Crystal record: La6Ag2Zn (P-3m1)

The starting structure is a calculated one from the Alexandria database (agm005749809).

How was it computed?
We optimised the atoms and lattice with plane-wave r2SCAN in our DFT code, keeping the symmetry. We then ran the hybrid HSE06 (our DFT code) on the result. For comparison we relaxed it with PBEsol (our DFT code).

Computing times, on virtual CPUs of a shared AMD EPYC server
Method | k-points | One run
r2SCAN (our DFT code) | 7×7×3 | 55 s on 1 CPU
r2SCAN (VASP) | 7×7×3 | not given
PBEsol (our DFT code) | 7×7×3 | 26 s on 1 CPU
r2SCAN+rVV10 (our DFT code) | 7×7×3 | 36 s on 1 CPU
HSE06 (our DFT code) | 7×7×3 | 1.7 min on 6 CPUs
One run is the wall time to compute the 9-atom cell from scratch, at fixed geometry with those k-points, plus any analysis of its bands, orbitals and charges, which differs between methods.

HSE06 tends to make a metal's bands too wide and its moments too large, so a GGA is often nearer to measurement. The density of states is a broadened average over interpolated bands, and can be 20% or more from the value at the Fermi level itself.

Where are the atoms?
The crystal is trigonal (P-3m1). Its primitive cell in fractional coordinates:
a, b, c = 5.531, 5.531, 10.362 Å; α, β, γ = 90°, 90°, 120°
Zn 0 0 0
Ag 0.6667 0.3333 0.8015
Ag 0.3333 0.6667 0.1985
La 0 0 0.3139
La 0 0 0.6861
La 0.6667 0.3333 0.1101
La 0.3333 0.6667 0.8899
La 0.6667 0.3333 0.4972
La 0.3333 0.6667 0.5028

What is known of its stability?
At 0 K, PBEsol finds no imaginary vibration at the zone centre, though the machine-learned potential PET-MAD-S 1.6 finds a vibration that is very soft or unstable.

What does the calculation predict?
Property | Method and value
Formation energy (eV/atom) | r2SCAN gives −0.145, PBEsol gives −0.112
Volume per atom (Å³) | r2SCAN gives 30.50, PBEsol gives 28.67
Bulk modulus (GPa) | PBEsol gives 43
Density of states at E_F (states/eV per atom) | r2SCAN gives 1.10, HSE06 gives 0.93, PBEsol gives 1.15
Shear modulus (GPa) | PBEsol gives 14

It has no band gap in r2SCAN, and the states at the Fermi level are mainly La d. It has none in HSE06 either.